Relaxed structures: LaRu3B2

In LaRu3B2, a fraction x of the La atoms was replaced by Y. Every composition used one cell of 12 atoms with 2 of these sites, and the atoms and the lattice relaxed.

LaRu3B2 (P6/mmm), relaxed in r2SCAN (VASP):
{"group": "P6/mmm", "cell": {"a": 5.58, "c": 3.024}, "sites": [["B", "2c", "1/3", "2/3", 0], ["La", "1a", 0, 0, 0], ["Ru", "3g", 0, 0.5, 0.5]]}

LaYRu6B4 (P6/mmm), relaxed in PBE (VASP):
{"group": "P6/mmm", "cell": {"a": 5.549, "c": 6.07}, "sites": [["B", "2c", "1/3", "2/3", 0], ["B", "2d", "1/3", "2/3", 0.5], ["La", "1b", 0, 0, 0.5], ["Ru", "6i", 0, 0.5, 0.2468], ["Y", "1a", 0, 0, 0]]}

YRu3B2 (P6/mmm), relaxed in r2SCAN (VASP):
{"group": "P6/mmm", "cell": {"a": 5.479, "c": 3.023}, "sites": [["B", "2c", "1/3", "2/3", 0], ["Ru", "3g", 0, 0.5, 0.5], ["Y", "1a", 0, 0, 0]]}

YRu3B2 (P6/mmm), relaxed in PBE (VASP):
{"group": "P6/mmm", "cell": {"a": 5.5, "c": 3.03}, "sites": [["B", "2c", "1/3", "2/3", 0], ["Ru", "3g", 0, 0.5, 0.5], ["Y", "1a", 0, 0, 0]]}
